Relaxed structures: Cs2SrMnBr6

In Cs2SrMnBr6, every Sr atom was replaced by Ca, Ba or Pb. Each began in the structure of Cs2SrMnBr6, and the atoms and the lattice relaxed within its symmetry.

Cs2CaMnBr6 (P-3m1), spin-polarized, relaxed in PBEsol:
{"group": "P-3m1", "cell": {"a": 7.624, "c": 6.755}, "sites": [["Br", "6i", 0.1643, 0.3286, 0.7303], ["Ca", "1a", 0, 0, 0], ["Cs", "2d", "1/3", "2/3", 0.2782], ["Mn", "1b", 0, 0, 0.5]]}

Cs2CaMnBr6 (P-3m1), spin-polarized, relaxed in r2SCAN:
{"group": "P-3m1", "cell": {"a": 7.765, "c": 6.841}, "sites": [["Br", "6i", 0.1632, 0.3264, 0.7322], ["Ca", "1a", 0, 0, 0], ["Cs", "2d", "1/3", "2/3", 0.2734], ["Mn", "1b", 0, 0, 0.5]]}

Cs2CaMnBr6 (P-3m1), spin-polarized, relaxed in r2SCAN+rVV10:
{"group": "P-3m1", "cell": {"a": 7.633, "c": 6.726}, "sites": [["Br", "6i", 0.1662, 0.3325, 0.7326], ["Ca", "1a", 0, 0, 0], ["Cs", "2d", "1/3", "2/3", 0.2608], ["Mn", "1b", 0, 0, 0.5]]}

Cs2BaMnBr6 (P-3m1), spin-polarized, relaxed in PBEsol:
{"group": "P-3m1", "cell": {"a": 7.73, "c": 7.651}, "sites": [["Ba", "1a", 0, 0, 0], ["Br", "6i", 0.1628, 0.3256, 0.7038], ["Cs", "2d", "1/3", "2/3", 0.3429], ["Mn", "1b", 0, 0, 0.5]]}

Cs2BaMnBr6 (P-3m1), spin-polarized, relaxed in r2SCAN:
{"group": "P-3m1", "cell": {"a": 7.885, "c": 7.764}, "sites": [["Ba", "1a", 0, 0, 0], ["Br", "6i", 0.162, 0.3239, 0.7046], ["Cs", "2d", "1/3", "2/3", 0.3419], ["Mn", "1b", 0, 0, 0.5]]}

Cs2BaMnBr6 (P-3m1), spin-polarized, relaxed in r2SCAN+rVV10:
{"group": "P-3m1", "cell": {"a": 7.727, "c": 7.642}, "sites": [["Ba", "1a", 0, 0, 0], ["Br", "6i", 0.1654, 0.3308, 0.705], ["Cs", "2d", "1/3", "2/3", 0.329], ["Mn", "1b", 0, 0, 0.5]]}

Cs2PbMnBr6 (P-3m1), spin-polarized, relaxed in PBEsol (doubtful: two programs disagree under PBEsol):
{"group": "P-3m1", "cell": {"a": 7.663, "c": 7.154}, "sites": [["Br", "6i", 0.1646, 0.3292, 0.7165], ["Cs", "2d", "1/3", "2/3", 0.3044], ["Mn", "1b", 0, 0, 0.5], ["Pb", "1a", 0, 0, 0]]}

Cs2PbMnBr6 (P-3m1), spin-polarized, relaxed in r2SCAN (doubtful: two programs disagree under PBEsol):
{"group": "P-3m1", "cell": {"a": 7.808, "c": 7.205}, "sites": [["Br", "6i", 0.164, 0.3279, 0.7184], ["Cs", "2d", "1/3", "2/3", 0.2969], ["Mn", "1b", 0, 0, 0.5], ["Pb", "1a", 0, 0, 0]]}

Cs2PbMnBr6 (P-3m1), spin-polarized, relaxed in r2SCAN+rVV10:
{"group": "P-3m1", "cell": {"a": 7.669, "c": 7.033}, "sites": [["Br", "6i", 0.1679, 0.3358, 0.7189], ["Cs", "2d", "1/3", "2/3", 0.2749], ["Mn", "1b", 0, 0, 0.5], ["Pb", "1a", 0, 0, 0]]}

Cs2BaMnBr6 (P-3m1), held on the lattice of Cs2SrMnBr6, spin-polarized, relaxed in HSE06:
{"group": "P-3m1", "cell": {"a": 7.939, "c": 7.347}, "sites": [["Ba", "1a", 0, 0, 0], ["Br", "6i", 0.1643, 0.3286, 0.7068], ["Cs", "2d", "1/3", "2/3", 0.3197], ["Mn", "1b", 0, 0, 0.5]]}

Cs2BaMnBr6 (P-3m1), held on the lattice of Cs2SrMnBr6, spin-polarized, relaxed in PBEsol:
{"group": "P-3m1", "cell": {"a": 7.685, "c": 7.179}, "sites": [["Ba", "1a", 0, 0, 0], ["Br", "6i", 0.1679, 0.3358, 0.7047], ["Cs", "2d", "1/3", "2/3", 0.309], ["Mn", "1b", 0, 0, 0.5]]}

Cs2BaMnBr6 (P-3m1), held on the lattice of Cs2SrMnBr6, spin-polarized, relaxed in r2SCAN:
{"group": "P-3m1", "cell": {"a": 7.831, "c": 7.25}, "sites": [["Ba", "1a", 0, 0, 0], ["Br", "6i", 0.1673, 0.3347, 0.706], ["Cs", "2d", "1/3", "2/3", 0.3048], ["Mn", "1b", 0, 0, 0.5]]}

Cs2BaMnBr6 (P-3m1), held on the lattice of Cs2SrMnBr6, spin-polarized, relaxed in r2SCAN+rVV10:
{"group": "P-3m1", "cell": {"a": 7.687, "c": 7.103}, "sites": [["Ba", "1a", 0, 0, 0], ["Br", "6i", 0.1709, 0.3418, 0.7063], ["Cs", "2d", "1/3", "2/3", 0.2872], ["Mn", "1b", 0, 0, 0.5]]}
